Relaxed structures: NbZrO4

In NbZrO4, every Nb atom was replaced by Si, Ti or Ge. Each began in the structure of NbZrO4, and the atoms and the lattice relaxed within its symmetry.

GeZrO4 (P-4m2), held on the lattice of NbZrO4, relaxed in PBE (VASP):
{"group": "P-4m2", "cell": {"a": 3.594, "c": 5.174}, "sites": [["Ge", "1a", 0, 0, 0], ["O", "2g", 0, 0.5, 0.3189], ["O", "2g", 0, 0.5, 0.834], ["Zr", "1c", 0.5, 0.5, 0.5]]}
